Computed properties of In5GaSb6 (C2/m)

The starting structure is that of InSb (Fm-3m), with 1/6 of the In replaced by Ga in one ordered arrangement.

r2SCAN: meta-GGA DFT (VASP), gave the structure
PBE: plane-wave DFT (Quantum ESPRESSO), relaxed for itself
PET-OMat-S: machine-learned potential, relaxed for itself

Computing times, on virtual CPUs of a shared server
Method | k-points | One run
r2SCAN (VASP) | 5×5×4 | not given
r2SCAN (GPAW) | 5×5×4 | 30 min on 8 CPUs
PBE (Quantum ESPRESSO) | 5×5×4 | not given
PET-OMat-S | n/a | under 1 s on 1 CPU
One run is the wall time to compute the 12-atom cell from scratch, at fixed geometry with those k-points, plus any analysis of its bands, orbitals and charges, which differs between methods.

A machine-learned potential finds that this structure, once disturbed, distorts and gains at least 18 meV per atom. The density of states is a broadened average over interpolated bands, and can be 20% or more from the value at the Fermi level itself. The k-mesh alone can make changes of about 3% in the density of states, so its trend here is hardly resolved.

Monoclinic, C2/m (No. 12), with a = 13.328 Å, b = 6.073 Å, c = 8.623 Å, β = 108.9°
Ga 2a (0, 0, 0)
In 4i (0.3344, 0, 0.166), 4i (0.3294, 0, 0.666), 2c (0, 0, 1/2)
Sb 4i (0.1631, 0, 0.322), 4i (0.1593, 0, 0.840), 2b (0, 1/2, 0), 2d (0, 1/2, 1/2)

At 0 K, PET-OMat-S finds it unstable, with imaginary vibration at the zone centre (down to 34i cm⁻¹).

Property | Method and value
Formation energy (eV/atom) | r2SCAN gives −0.029, PBE gives 0.022, PET-OMat-S gives 0.048
Volume per atom (Å³) | r2SCAN gives 27.51, PBE gives 28.17, PET-OMat-S gives 28.24
Density of states within 0.4 eV of E_F (states/eV per atom) | r2SCAN gives 0.51, PBE gives 0.55

It has no band gap in r2SCAN, and the states at the Fermi level are mainly Sb p. With 7×7×5 k-points in place of 5×5×4, r2SCAN gives a density of states within 0.4 eV of E_F of 0.56 states/eV per atom.